Relaxed structures: In2GaP3

In In2GaP3, every Ga atom was replaced by B or Al. Each began in the structure of In2GaP3, and the atoms and the lattice relaxed within its symmetry.

In2GaP3 (P3m1), relaxed in PBE (SIESTA):
{"group": "P3m1", "cell": {"a": 4.13, "c": 20.264}, "sites": [["Ga", "1a", 0, 0, 0.0034], ["Ga", "1b", "1/3", "2/3", 0.3305], ["In", "1a", 0, 0, 0.4941], ["In", "1b", "1/3", "2/3", 0.8398], ["In", "1c", "2/3", "1/3", 0.1669], ["In", "1c", "2/3", "1/3", 0.6669], ["P", "1a", 0, 0, 0.1216], ["P", "1a", 0, 0, 0.6213], ["P", "1b", "1/3", "2/3", 0.4488], ["P", "1b", "1/3", "2/3", 0.9677], ["P", "1c", "2/3", "1/3", 0.2948], ["P", "1c", "2/3", "1/3", 0.7942]]}

In2BP3 (P3m1), unstable to distortion according to a learned potential, relaxed in PBEsol (VASP):
{"group": "P3m1", "cell": {"a": 3.841, "c": 19.337}, "sites": [["B", "1a", 0, 0, 0.0133], ["B", "1b", "1/3", "2/3", 0.3286], ["In", "1a", 0, 0, 0.4839], ["In", "1b", "1/3", "2/3", 0.8528], ["In", "1c", "2/3", "1/3", 0.1688], ["In", "1c", "2/3", "1/3", 0.6681], ["P", "1a", 0, 0, 0.1133], ["P", "1a", 0, 0, 0.6127], ["P", "1b", "1/3", "2/3", 0.4288], ["P", "1b", "1/3", "2/3", 0.9834], ["P", "1c", "2/3", "1/3", 0.2991], ["P", "1c", "2/3", "1/3", 0.7971]]}

In2BP3 (P3m1), unstable to distortion according to a learned potential, relaxed in PBE (SIESTA):
{"group": "P3m1", "cell": {"a": 3.913, "c": 19.617}, "sites": [["B", "1a", 0, 0, 0.0137], ["B", "1b", "1/3", "2/3", 0.3289], ["In", "1a", 0, 0, 0.4833], ["In", "1b", "1/3", "2/3", 0.8525], ["In", "1c", "2/3", "1/3", 0.1684], ["In", "1c", "2/3", "1/3", 0.6677], ["P", "1a", 0, 0, 0.1136], ["P", "1a", 0, 0, 0.6129], ["P", "1b", "1/3", "2/3", 0.4291], ["P", "1b", "1/3", "2/3", 0.9834], ["P", "1c", "2/3", "1/3", 0.2991], ["P", "1c", "2/3", "1/3", 0.7973]]}

In2AlP3 (P3m1), relaxed in PBE (SIESTA):
{"group": "P3m1", "cell": {"a": 4.12, "c": 20.221}, "sites": [["Al", "1a", 0, 0, 0.0033], ["Al", "1b", "1/3", "2/3", 0.3298], ["In", "1a", 0, 0, 0.4936], ["In", "1b", "1/3", "2/3", 0.8405], ["In", "1c", "2/3", "1/3", 0.1672], ["In", "1c", "2/3", "1/3", 0.6669], ["P", "1a", 0, 0, 0.121], ["P", "1a", 0, 0, 0.621], ["P", "1b", "1/3", "2/3", 0.4476], ["P", "1b", "1/3", "2/3", 0.9691], ["P", "1c", "2/3", "1/3", 0.2956], ["P", "1c", "2/3", "1/3", 0.7944]]}

In2AlP3 (P3m1), held on the lattice of In2GaP3, relaxed in PBEsol (VASP):
{"group": "P3m1", "cell": {"a": 4.053, "c": 19.921}, "sites": [["Al", "1a", 0, 0, 0.003], ["Al", "1b", "1/3", "2/3", 0.33], ["In", "1a", 0, 0, 0.4941], ["In", "1b", "1/3", "2/3", 0.8402], ["In", "1c", "2/3", "1/3", 0.1673], ["In", "1c", "2/3", "1/3", 0.6669], ["P", "1a", 0, 0, 0.1213], ["P", "1a", 0, 0, 0.6212], ["P", "1b", "1/3", "2/3", 0.4483], ["P", "1b", "1/3", "2/3", 0.9683], ["P", "1c", "2/3", "1/3", 0.2953], ["P", "1c", "2/3", "1/3", 0.7942]]}

In2AlP3 (P3m1), held on the lattice of In2GaP3, relaxed in PBE (SIESTA):
{"group": "P3m1", "cell": {"a": 4.129, "c": 20.268}, "sites": [["Al", "1a", 0, 0, 0.0033], ["Al", "1b", "1/3", "2/3", 0.3299], ["In", "1a", 0, 0, 0.4936], ["In", "1b", "1/3", "2/3", 0.8405], ["In", "1c", "2/3", "1/3", 0.1671], ["In", "1c", "2/3", "1/3", 0.6668], ["P", "1a", 0, 0, 0.121], ["P", "1a", 0, 0, 0.621], ["P", "1b", "1/3", "2/3", 0.4476], ["P", "1b", "1/3", "2/3", 0.9691], ["P", "1c", "2/3", "1/3", 0.2956], ["P", "1c", "2/3", "1/3", 0.7944]]}
